Relaxed structures: Fe5Ir

Shear strain was applied to Fe5Ir between [100] and [001]. The strain is the decrease of the right angle between them, in hundredths of a radian. Indices refer to the conventional cell of the ordered crystal (Amm2). On the hexagonal axes of the simpler crystal in which Fe and Ir aren't told apart, [001] is of the type <10-10> and [100] is of the type <0001>. Only the atoms relaxed in the strained cells.

Fe5Ir (Amm2), +0.75% shear strain between [100] and [001], spin-polarized, relaxed in PBEsol (doubtful):
{"group": "Cm", "cell": {"a": 12.978, "b": 2.515, "c": 3.96, "beta": 90.43}, "sites": [["Fe", "2a", 0.1761, 0.5, 0.0006], ["Fe", "2a", 0.2851, 0.5, 0.5002], ["Fe", "2a", 0.3378, 0, 0], ["Fe", "2a", 0.4433, 0, 0.4999], ["Fe", "2a", 0.4992, 0.5, 0.9994], ["Ir", "2a", 0.1146, 0, 0.5]]}
